Relaxed structures: GaAl2Sb3

In GaAl2Sb3, one Ga atom in 6 (site 1 of 2) was replaced by Si, Zn or Hg. All runs used one cell of 36 atoms, in which the atoms and the lattice relaxed.

Si substituting for Ga (site 1 of 2) in GaAl2Sb3 (P3m1), 1 in 6, spin-polarized, relaxed in r2SCAN (VASP):
{"group": "P31m", "cell": {"a": 7.543, "c": 21.457}, "sites": [["Al", "1a", 0, 0, 0.1665], ["Al", "1a", 0, 0, 0.8327], ["Al", "2b", "1/3", "2/3", 0.1677], ["Al", "2b", "1/3", "2/3", 0.8317], ["Al", "3c", 0, 0.332, 0.3343], ["Al", "3c", 0, 0.334, 0.9996], ["Ga", "2b", "1/3", "2/3", 0.5023], ["Ga", "3c", 0, 0.3339, 0.6657], ["Sb", "1a", 0, 0, 0.2917], ["Sb", "1a", 0, 0, 0.6237], ["Sb", "1a", 0, 0, 0.9578], ["Sb", "2b", "1/3", "2/3", 0.293], ["Sb", "2b", "1/3", "2/3", 0.6259], ["Sb", "2b", "1/3", "2/3", 0.9569], ["Sb", "3c", 0, 0.3322, 0.7901], ["Sb", "3c", 0, 0.3326, 0.4597], ["Sb", "3c", 0, 0.3341, 0.1249], ["Si", "1a", 0, 0, 0.4999]]}

Si substituting for Ga (site 1 of 2) in GaAl2Sb3 (P3m1), 1 in 6, spin-polarized, relaxed in PBEsol (VASP):
{"group": "P31m", "cell": {"a": 7.52, "c": 21.391}, "sites": [["Al", "1a", 0, 0, 0.166], ["Al", "1a", 0, 0, 0.8329], ["Al", "2b", "1/3", "2/3", 0.1678], ["Al", "2b", "1/3", "2/3", 0.8313], ["Al", "3c", 0, 0.3312, 0.3344], ["Al", "3c", 0, 0.3344, 0.9995], ["Ga", "2b", "1/3", "2/3", 0.5027], ["Ga", "3c", 0, 0.3339, 0.6656], ["Sb", "1a", 0, 0, 0.2913], ["Sb", "1a", 0, 0, 0.6237], ["Sb", "1a", 0, 0, 0.958], ["Sb", "2b", "1/3", "2/3", 0.2934], ["Sb", "2b", "1/3", "2/3", 0.6261], ["Sb", "2b", "1/3", "2/3", 0.9566], ["Sb", "3c", 0, 0.3311, 0.46], ["Sb", "3c", 0, 0.3318, 0.7899], ["Sb", "3c", 0, 0.3345, 0.1249], ["Si", "1a", 0, 0, 0.5003]]}

Zn substituting for Ga (site 1 of 2) in GaAl2Sb3 (P3m1), 1 in 6, relaxed in r2SCAN (VASP):
{"group": "P31m", "cell": {"a": 7.508, "c": 21.567}, "sites": [["Al", "1a", 0, 0, 0.1682], ["Al", "1a", 0, 0, 0.8326], ["Al", "2b", "1/3", "2/3", 0.1671], ["Al", "2b", "1/3", "2/3", 0.8332], ["Al", "3c", 0, 0.3329, 0.0002], ["Al", "3c", 0, 0.335, 0.3353], ["Ga", "2b", "1/3", "2/3", 0.5003], ["Ga", "3c", 0, 0.3306, 0.6668], ["Sb", "1a", 0, 0, 0.2925], ["Sb", "1a", 0, 0, 0.6227], ["Sb", "1a", 0, 0, 0.9571], ["Sb", "2b", "1/3", "2/3", 0.2913], ["Sb", "2b", "1/3", "2/3", 0.624], ["Sb", "2b", "1/3", "2/3", 0.9576], ["Sb", "3c", 0, 0.3304, 0.4591], ["Sb", "3c", 0, 0.3327, 0.1245], ["Sb", "3c", 0, 0.3341, 0.7904], ["Zn", "1a", 0, 0, 0.5015]]}

Zn substituting for Ga (site 1 of 2) in GaAl2Sb3 (P3m1), 1 in 6, relaxed in PBEsol (VASP):
{"group": "P31m", "cell": {"a": 7.485, "c": 21.489}, "sites": [["Al", "1a", 0, 0, 0.1684], ["Al", "1a", 0, 0, 0.8323], ["Al", "2b", "1/3", "2/3", 0.1673], ["Al", "2b", "1/3", "2/3", 0.833], ["Al", "3c", 0, 0.3329, 0.0002], ["Al", "3c", 0, 0.3349, 0.3356], ["Ga", "2b", "1/3", "2/3", 0.4999], ["Ga", "3c", 0, 0.3307, 0.6664], ["Sb", "1a", 0, 0, 0.2927], ["Sb", "1a", 0, 0, 0.6225], ["Sb", "1a", 0, 0, 0.957], ["Sb", "2b", "1/3", "2/3", 0.2915], ["Sb", "2b", "1/3", "2/3", 0.6238], ["Sb", "2b", "1/3", "2/3", 0.9576], ["Sb", "3c", 0, 0.3292, 0.4597], ["Sb", "3c", 0, 0.3327, 0.1246], ["Sb", "3c", 0, 0.3341, 0.79], ["Zn", "1a", 0, 0, 0.5016]]}

Hg substituting for Ga (site 1 of 2) in GaAl2Sb3 (P3m1), 1 in 6, relaxed in r2SCAN (VASP):
{"group": "P31m", "cell": {"a": 7.531, "c": 21.651}, "sites": [["Al", "1a", 0, 0, 0.1686], ["Al", "1a", 0, 0, 0.8324], ["Al", "2b", "1/3", "2/3", 0.1654], ["Al", "2b", "1/3", "2/3", 0.8345], ["Al", "3c", 0, 0.3319, 0.0002], ["Al", "3c", 0, 0.3377, 0.3331], ["Ga", "2b", "1/3", "2/3", 0.5015], ["Ga", "3c", 0, 0.3334, 0.6684], ["Hg", "1a", 0, 0, 0.5018], ["Sb", "1a", 0, 0, 0.293], ["Sb", "1a", 0, 0, 0.6287], ["Sb", "1a", 0, 0, 0.9567], ["Sb", "2b", "1/3", "2/3", 0.289], ["Sb", "2b", "1/3", "2/3", 0.6249], ["Sb", "2b", "1/3", "2/3", 0.9585], ["Sb", "3c", 0, 0.3315, 0.1241], ["Sb", "3c", 0, 0.3356, 0.7917], ["Sb", "3c", 0, 0.3461, 0.4565]]}

Hg substituting for Ga (site 1 of 2) in GaAl2Sb3 (P3m1), 1 in 6, relaxed in PBEsol (VASP):
{"group": "P31m", "cell": {"a": 7.507, "c": 21.581}, "sites": [["Al", "1a", 0, 0, 0.1691], ["Al", "1a", 0, 0, 0.832], ["Al", "2b", "1/3", "2/3", 0.1652], ["Al", "2b", "1/3", "2/3", 0.8345], ["Al", "3c", 0, 0.3316, 0.0001], ["Al", "3c", 0, 0.338, 0.3334], ["Ga", "2b", "1/3", "2/3", 0.5018], ["Ga", "3c", 0, 0.333, 0.6682], ["Hg", "1a", 0, 0, 0.5012], ["Sb", "1a", 0, 0, 0.2935], ["Sb", "1a", 0, 0, 0.628], ["Sb", "1a", 0, 0, 0.9563], ["Sb", "2b", "1/3", "2/3", 0.2889], ["Sb", "2b", "1/3", "2/3", 0.625], ["Sb", "2b", "1/3", "2/3", 0.9585], ["Sb", "3c", 0, 0.331, 0.1241], ["Sb", "3c", 0, 0.3358, 0.7914], ["Sb", "3c", 0, 0.3456, 0.4569]]}
